Relaxed structures: AuSn4

Films of AuSn4 with (001) faces were cut to different thicknesses. Each has the bulk's composition, and bare surfaces. The in-plane lattice was held at the bulk's, and all atoms relaxed.

The (001) surface of AuSn4 (Ccce), 6.7 Å film, relaxed in PBE (GPAW):
10
Lattice="6.5992 0 0 -3.2996 5.9765 0 0 0 18.5591" pbc="T T F"
Sn 4.557 1.538 6.83
Sn -1.258 4.63 6.83
Au 0 0.096 7.906
Sn 2.148 1.702 8.547
Sn 1.152 4.467 8.547
Sn 5.448 1.702 10.012
Sn -2.148 4.467 10.012
Au 3.3 0.096 10.653
Sn 1.258 1.538 11.729
Sn 2.042 4.63 11.729

The (001) surface of AuSn4 (Ccce), 10.0 Å film, relaxed in PBE (GPAW):
15
Lattice="6.5992 0 0 -3.2996 5.9765 0 0 0 21.888" pbc="T T F"
Sn 4.424 1.239 6.486
Sn -1.124 4.93 6.486
Au 0 0.096 7.755
Sn 2.311 1.616 8.618
Sn 0.989 4.553 8.618
Sn 5.403 1.64 9.798
Sn -2.104 4.529 9.798
Au 3.3 0.096 10.944
Sn 1.196 1.64 12.09
Sn 2.104 4.529 12.09
Sn 4.288 1.616 13.27
Sn -0.988 4.553 13.27
Au 0 0.096 14.133
Sn 2.176 1.239 15.402
Sn 1.124 4.93 15.402

The (001) surface of AuSn4 (Ccce), 13.3 Å film, relaxed in PBE (GPAW):
20
Lattice="6.5992 0 0 -3.2996 5.9765 0 0 0 25.217" pbc="T T F"
Sn 4.444 1.203 6.485
Sn -1.144 4.965 6.485
Au 0 0.096 7.796
Sn 2.321 1.623 8.614
Sn 0.979 4.546 8.614
Sn 5.383 1.654 9.822
Sn -2.084 4.515 9.822
Au 3.3 0.096 10.995
Sn 1.052 1.626 12.001
Sn 2.248 4.542 12.001
Sn 4.352 1.626 13.216
Sn -1.052 4.542 13.216
Au 0 0.096 14.222
Sn 2.084 1.654 15.395
Sn 1.216 4.515 15.395
Sn 5.62 1.623 16.603
Sn -2.321 4.546 16.603
Au 3.3 0.096 17.421
Sn 1.144 1.203 18.732
Sn 2.156 4.965 18.732
